Relaxed structures: Ba2SrTeO6

In Ba2SrTeO6, one Sr atom in 4 was replaced by Ca, Rb or Ag. All runs used one cell of 40 atoms, in which the atoms and the lattice relaxed.

Ca substituting for Sr in Ba2SrTeO6 (R-3), 1 in 4, relaxed in r2SCAN:
{"group": "R-3", "cell": {"a": 12.14, "c": 14.718}, "sites": [["Ba", "6c", 0, 0, 0.2514], ["Ba", "18f", 0.0054, 0.5028, 0.7492], ["Ca", "3a", 0, 0, 0], ["O", "18f", 0.0132, 0.2771, 0.7643], ["O", "18f", 0.0247, 0.7826, 0.7527], ["O", "18f", 0.0448, 0.8983, 0.4242], ["O", "18f", 0.0796, 0.1822, 0.9103], ["Sr", "9e", 0, 0.5, 0], ["Te", "3b", 0, 0, 0.5], ["Te", "9d", 0, 0.5, 0.5]]}

Ca substituting for Sr in Ba2SrTeO6 (R-3), 1 in 4, relaxed in PBEsol:
{"group": "R-3", "cell": {"a": 12.096, "c": 14.601}, "sites": [["Ba", "6c", 0, 0, 0.2526], ["Ba", "18f", 0.0064, 0.5034, 0.7488], ["Ca", "3a", 0, 0, 0], ["O", "18f", 0.0117, 0.2804, 0.7645], ["O", "18f", 0.025, 0.7866, 0.751], ["O", "18f", 0.0405, 0.8939, 0.4231], ["O", "18f", 0.0767, 0.1816, 0.9114], ["Sr", "9e", 0, 0.5, 0], ["Te", "3b", 0, 0, 0.5], ["Te", "9d", 0, 0.5, 0.5]]}

Rb substituting for Sr in Ba2SrTeO6 (R-3), 1 in 4, spin-polarized, relaxed in r2SCAN:
{"group": "R-3", "cell": {"a": 12.365, "c": 14.736}, "sites": [["Ba", "6c", 0, 0, 0.2492], ["Ba", "18f", 0.0041, 0.506, 0.254], ["O", "18f", 0.0117, 0.788, 0.7688], ["O", "18f", 0.0286, 0.2883, 0.7495], ["O", "18f", 0.0556, 0.909, 0.4241], ["O", "18f", 0.0579, 0.2003, 0.9106], ["Rb", "3a", 0, 0, 0], ["Sr", "9e", 0, 0.5, 0], ["Te", "3b", 0, 0, 0.5], ["Te", "9d", 0, 0.5, 0.5]]}

Rb substituting for Sr in Ba2SrTeO6 (R-3), 1 in 4, spin-polarized, relaxed in PBEsol:
{"group": "R-3", "cell": {"a": 12.325, "c": 14.6}, "sites": [["Ba", "6c", 0, 0, 0.2509], ["Ba", "18f", 0.0038, 0.5061, 0.2547], ["O", "18f", 0.0111, 0.7911, 0.7682], ["O", "18f", 0.0276, 0.2902, 0.7488], ["O", "18f", 0.0513, 0.9044, 0.4231], ["O", "18f", 0.0559, 0.2012, 0.9127], ["Rb", "3a", 0, 0, 0], ["Sr", "9e", 0, 0.5, 0], ["Te", "3b", 0, 0, 0.5], ["Te", "9d", 0, 0.5, 0.5]]}

Ag substituting for Sr in Ba2SrTeO6 (R-3), 1 in 4, spin-polarized, relaxed in r2SCAN:
{"group": "R-3", "cell": {"a": 12.163, "c": 14.661}, "sites": [["Ag", "3a", 0, 0, 0], ["Ba", "6c", 0, 0, 0.2477], ["Ba", "18f", 0.0054, 0.5028, 0.7478], ["O", "18f", 0.0181, 0.2816, 0.7597], ["O", "18f", 0.0214, 0.7828, 0.7563], ["O", "18f", 0.0453, 0.8987, 0.4239], ["O", "18f", 0.0695, 0.1832, 0.9102], ["Sr", "9e", 0, 0.5, 0], ["Te", "3b", 0, 0, 0.5], ["Te", "9d", 0, 0.5, 0.5]]}

Ag substituting for Sr in Ba2SrTeO6 (R-3), 1 in 4, spin-polarized, relaxed in PBEsol:
{"group": "R-3", "cell": {"a": 12.126, "c": 14.528}, "sites": [["Ag", "3a", 0, 0, 0], ["Ba", "6c", 0, 0, 0.2483], ["Ba", "18f", 0.0057, 0.5028, 0.7472], ["O", "18f", 0.0172, 0.2846, 0.7592], ["O", "18f", 0.0211, 0.7864, 0.7551], ["O", "18f", 0.0414, 0.8947, 0.4228], ["O", "18f", 0.0658, 0.1829, 0.9116], ["Sr", "9e", 0, 0.5, 0], ["Te", "3b", 0, 0, 0.5], ["Te", "9d", 0, 0.5, 0.5]]}
